Relaxed structures: IrNi3Cu6Al2

In IrNi3Cu6Al2, every Cu atom was replaced by Ag, Pt or Au. Each began in the structure of IrNi3Cu6Al2, and the atoms and the lattice relaxed within its symmetry.

IrNi3Cu6Al2 (P3m1), unstable to distortion according to a learned potential, relaxed in PBEsol (our DFT code):
{"group": "P3m1", "cell": {"a": 4.044, "c": 9.911}, "sites": [["Al", "1b", "1/3", "2/3", 0.0054], ["Al", "1c", "2/3", "1/3", 0.3375], ["Cu", "1a", 0, 0, 0.1629], ["Cu", "1a", 0, 0, 0.4084], ["Cu", "1a", 0, 0, 0.9152], ["Cu", "1b", "1/3", "2/3", 0.2524], ["Cu", "1b", "1/3", "2/3", 0.757], ["Cu", "1c", "2/3", "1/3", 0.8308], ["Ir", "1a", 0, 0, 0.6575], ["Ni", "1b", "1/3", "2/3", 0.5067], ["Ni", "1c", "2/3", "1/3", 0.0865], ["Ni", "1c", "2/3", "1/3", 0.5796]]}

IrNi3Cu6Al2 (P3m1), unstable to distortion according to a learned potential, relaxed in BEEF-vdW (VASP):
{"group": "P3m1", "cell": {"a": 4.125, "c": 10.111}, "sites": [["Al", "1b", "1/3", "2/3", 0.0057], ["Al", "1c", "2/3", "1/3", 0.3381], ["Cu", "1a", 0, 0, 0.1628], ["Cu", "1a", 0, 0, 0.4086], ["Cu", "1a", 0, 0, 0.9154], ["Cu", "1b", "1/3", "2/3", 0.2526], ["Cu", "1b", "1/3", "2/3", 0.7566], ["Cu", "1c", "2/3", "1/3", 0.8312], ["Ir", "1a", 0, 0, 0.6574], ["Ni", "1b", "1/3", "2/3", 0.5055], ["Ni", "1c", "2/3", "1/3", 0.0867], ["Ni", "1c", "2/3", "1/3", 0.5792]]}

IrNi3Cu6Al2 (P3m1), unstable to distortion according to a learned potential, relaxed in r2SCAN+rVV10 (our DFT code):
{"group": "P3m1", "cell": {"a": 4.04, "c": 9.906}, "sites": [["Al", "1b", "1/3", "2/3", 0.0052], ["Al", "1c", "2/3", "1/3", 0.3378], ["Cu", "1a", 0, 0, 0.163], ["Cu", "1a", 0, 0, 0.4081], ["Cu", "1a", 0, 0, 0.9155], ["Cu", "1b", "1/3", "2/3", 0.252], ["Cu", "1b", "1/3", "2/3", 0.757], ["Cu", "1c", "2/3", "1/3", 0.8316], ["Ir", "1a", 0, 0, 0.6575], ["Ni", "1b", "1/3", "2/3", 0.5058], ["Ni", "1c", "2/3", "1/3", 0.0868], ["Ni", "1c", "2/3", "1/3", 0.5797]]}

IrNi3Ag6Al2 (P3m1), unstable to distortion according to a learned potential, relaxed in r2SCAN+rVV10 (our DFT code):
{"group": "P3m1", "cell": {"a": 4.31, "c": 10.89}, "sites": [["Ag", "1a", 0, 0, 0.1558], ["Ag", "1a", 0, 0, 0.4057], ["Ag", "1a", 0, 0, 0.9123], ["Ag", "1b", "1/3", "2/3", 0.2627], ["Ag", "1b", "1/3", "2/3", 0.7473], ["Ag", "1c", "2/3", "1/3", 0.8274], ["Al", "1b", "1/3", "2/3", 0.0144], ["Al", "1c", "2/3", "1/3", 0.3573], ["Ir", "1a", 0, 0, 0.6432], ["Ni", "1b", "1/3", "2/3", 0.5134], ["Ni", "1c", "2/3", "1/3", 0.0785], ["Ni", "1c", "2/3", "1/3", 0.582]]}

IrNi3Pt6Al2 (P3m1), unstable to distortion according to a learned potential, relaxed in PBEsol (our DFT code):
{"group": "P3m1", "cell": {"a": 4.245, "c": 10.646}, "sites": [["Al", "1b", "1/3", "2/3", 0.0235], ["Al", "1c", "2/3", "1/3", 0.3212], ["Ir", "1a", 0, 0, 0.6602], ["Ni", "1b", "1/3", "2/3", 0.5225], ["Ni", "1c", "2/3", "1/3", 0.0576], ["Ni", "1c", "2/3", "1/3", 0.5618], ["Pt", "1a", 0, 0, 0.164], ["Pt", "1a", 0, 0, 0.4202], ["Pt", "1a", 0, 0, 0.9211], ["Pt", "1b", "1/3", "2/3", 0.2806], ["Pt", "1b", "1/3", "2/3", 0.7534], ["Pt", "1c", "2/3", "1/3", 0.8139]]}

IrNi3Pt6Al2 (P3m1), unstable to distortion according to a learned potential, relaxed in BEEF-vdW (VASP):
{"group": "P3m1", "cell": {"a": 4.314, "c": 10.833}, "sites": [["Al", "1b", "1/3", "2/3", 0.0184], ["Al", "1c", "2/3", "1/3", 0.3248], ["Ir", "1a", 0, 0, 0.6597], ["Ni", "1b", "1/3", "2/3", 0.5202], ["Ni", "1c", "2/3", "1/3", 0.0629], ["Ni", "1c", "2/3", "1/3", 0.5638], ["Pt", "1a", 0, 0, 0.1639], ["Pt", "1a", 0, 0, 0.419], ["Pt", "1a", 0, 0, 0.9226], ["Pt", "1b", "1/3", "2/3", 0.2769], ["Pt", "1b", "1/3", "2/3", 0.7515], ["Pt", "1c", "2/3", "1/3", 0.8165]]}

IrNi3Pt6Al2 (P3m1), unstable to distortion according to a learned potential, relaxed in r2SCAN+rVV10 (our DFT code):
{"group": "P3m1", "cell": {"a": 4.243, "c": 10.674}, "sites": [["Al", "1b", "1/3", "2/3", 0.0217], ["Al", "1c", "2/3", "1/3", 0.3245], ["Ir", "1a", 0, 0, 0.6592], ["Ni", "1b", "1/3", "2/3", 0.5208], ["Ni", "1c", "2/3", "1/3", 0.0599], ["Ni", "1c", "2/3", "1/3", 0.5635], ["Pt", "1a", 0, 0, 0.1636], ["Pt", "1a", 0, 0, 0.4193], ["Pt", "1a", 0, 0, 0.9219], ["Pt", "1b", "1/3", "2/3", 0.2787], ["Pt", "1b", "1/3", "2/3", 0.7508], ["Pt", "1c", "2/3", "1/3", 0.8159]]}

IrNi3Au6Al2 (P3m1), unstable to distortion according to a learned potential, relaxed in PBEsol (our DFT code):
{"group": "P3m1", "cell": {"a": 4.148, "c": 12.486}, "sites": [["Al", "1b", "1/3", "2/3", 0.0363], ["Al", "1c", "2/3", "1/3", 0.4432], ["Au", "1a", 0, 0, 0.151], ["Au", "1a", 0, 0, 0.3735], ["Au", "1a", 0, 0, 0.9335], ["Au", "1b", "1/3", "2/3", 0.2625], ["Au", "1b", "1/3", "2/3", 0.7132], ["Au", "1c", "2/3", "1/3", 0.8306], ["Ir", "1a", 0, 0, 0.5883], ["Ni", "1b", "1/3", "2/3", 0.4946], ["Ni", "1c", "2/3", "1/3", 0.0457], ["Ni", "1c", "2/3", "1/3", 0.6276]]}

IrNi3Au6Al2 (P3m1), unstable to distortion according to a learned potential, relaxed in BEEF-vdW (VASP):
{"group": "P3m1", "cell": {"a": 4.189, "c": 13.291}, "sites": [["Al", "1b", "1/3", "2/3", 0.0468], ["Al", "1c", "2/3", "1/3", 0.4538], ["Au", "1a", 0, 0, 0.1507], ["Au", "1a", 0, 0, 0.3732], ["Au", "1a", 0, 0, 0.937], ["Au", "1b", "1/3", "2/3", 0.2623], ["Au", "1b", "1/3", "2/3", 0.708], ["Au", "1c", "2/3", "1/3", 0.8283], ["Ir", "1a", 0, 0, 0.5807], ["Ni", "1b", "1/3", "2/3", 0.492], ["Ni", "1c", "2/3", "1/3", 0.038], ["Ni", "1c", "2/3", "1/3", 0.6292]]}

IrNi3Au6Al2 (P3m1), unstable to distortion according to a learned potential, relaxed in r2SCAN+rVV10 (our DFT code):
{"group": "P3m1", "cell": {"a": 4.135, "c": 12.655}, "sites": [["Al", "1b", "1/3", "2/3", 0.0406], ["Al", "1c", "2/3", "1/3", 0.4472], ["Au", "1a", 0, 0, 0.1507], ["Au", "1a", 0, 0, 0.3729], ["Au", "1a", 0, 0, 0.9347], ["Au", "1b", "1/3", "2/3", 0.2622], ["Au", "1b", "1/3", "2/3", 0.7115], ["Au", "1c", "2/3", "1/3", 0.83], ["Ir", "1a", 0, 0, 0.5855], ["Ni", "1b", "1/3", "2/3", 0.4926], ["Ni", "1c", "2/3", "1/3", 0.0432], ["Ni", "1c", "2/3", "1/3", 0.6289]]}

IrNi3Ag6Al2 (P3m1), held on the lattice of IrNi3Cu6Al2, relaxed in r2SCAN (our DFT code):
{"group": "P3m1", "cell": {"a": 4.053, "c": 9.939}, "sites": [["Ag", "1a", 0, 0, 0.1585], ["Ag", "1a", 0, 0, 0.4075], ["Ag", "1a", 0, 0, 0.9154], ["Ag", "1b", "1/3", "2/3", 0.2597], ["Ag", "1b", "1/3", "2/3", 0.753], ["Ag", "1c", "2/3", "1/3", 0.8306], ["Al", "1b", "1/3", "2/3", 0.0107], ["Al", "1c", "2/3", "1/3", 0.342], ["Ir", "1a", 0, 0, 0.6502], ["Ni", "1b", "1/3", "2/3", 0.5119], ["Ni", "1c", "2/3", "1/3", 0.0871], ["Ni", "1c", "2/3", "1/3", 0.5735]]}

IrNi3Ag6Al2 (P3m1), held on the lattice of IrNi3Cu6Al2, relaxed in PBEsol (our DFT code):
{"group": "P3m1", "cell": {"a": 4.044, "c": 9.911}, "sites": [["Ag", "1a", 0, 0, 0.1589], ["Ag", "1a", 0, 0, 0.4081], ["Ag", "1a", 0, 0, 0.9156], ["Ag", "1b", "1/3", "2/3", 0.26], ["Ag", "1b", "1/3", "2/3", 0.7533], ["Ag", "1c", "2/3", "1/3", 0.83], ["Al", "1b", "1/3", "2/3", 0.0106], ["Al", "1c", "2/3", "1/3", 0.3408], ["Ir", "1a", 0, 0, 0.6509], ["Ni", "1b", "1/3", "2/3", 0.5124], ["Ni", "1c", "2/3", "1/3", 0.0863], ["Ni", "1c", "2/3", "1/3", 0.5732]]}

IrNi3Ag6Al2 (P3m1), held on the lattice of IrNi3Cu6Al2, relaxed in BEEF-vdW (VASP):
{"group": "P3m1", "cell": {"a": 4.125, "c": 10.11}, "sites": [["Ag", "1a", 0, 0, 0.1589], ["Ag", "1a", 0, 0, 0.4083], ["Ag", "1a", 0, 0, 0.9155], ["Ag", "1b", "1/3", "2/3", 0.2601], ["Ag", "1b", "1/3", "2/3", 0.753], ["Ag", "1c", "2/3", "1/3", 0.8299], ["Al", "1b", "1/3", "2/3", 0.0109], ["Al", "1c", "2/3", "1/3", 0.3414], ["Ir", "1a", 0, 0, 0.6507], ["Ni", "1b", "1/3", "2/3", 0.512], ["Ni", "1c", "2/3", "1/3", 0.0864], ["Ni", "1c", "2/3", "1/3", 0.573]]}

IrNi3Ag6Al2 (P3m1), held on the lattice of IrNi3Cu6Al2, relaxed in r2SCAN+rVV10 (our DFT code):
{"group": "P3m1", "cell": {"a": 4.04, "c": 9.906}, "sites": [["Ag", "1a", 0, 0, 0.1586], ["Ag", "1a", 0, 0, 0.4076], ["Ag", "1a", 0, 0, 0.9156], ["Ag", "1b", "1/3", "2/3", 0.2597], ["Ag", "1b", "1/3", "2/3", 0.7531], ["Ag", "1c", "2/3", "1/3", 0.8305], ["Al", "1b", "1/3", "2/3", 0.0106], ["Al", "1c", "2/3", "1/3", 0.3418], ["Ir", "1a", 0, 0, 0.6504], ["Ni", "1b", "1/3", "2/3", 0.5119], ["Ni", "1c", "2/3", "1/3", 0.0869], ["Ni", "1c", "2/3", "1/3", 0.5734]]}
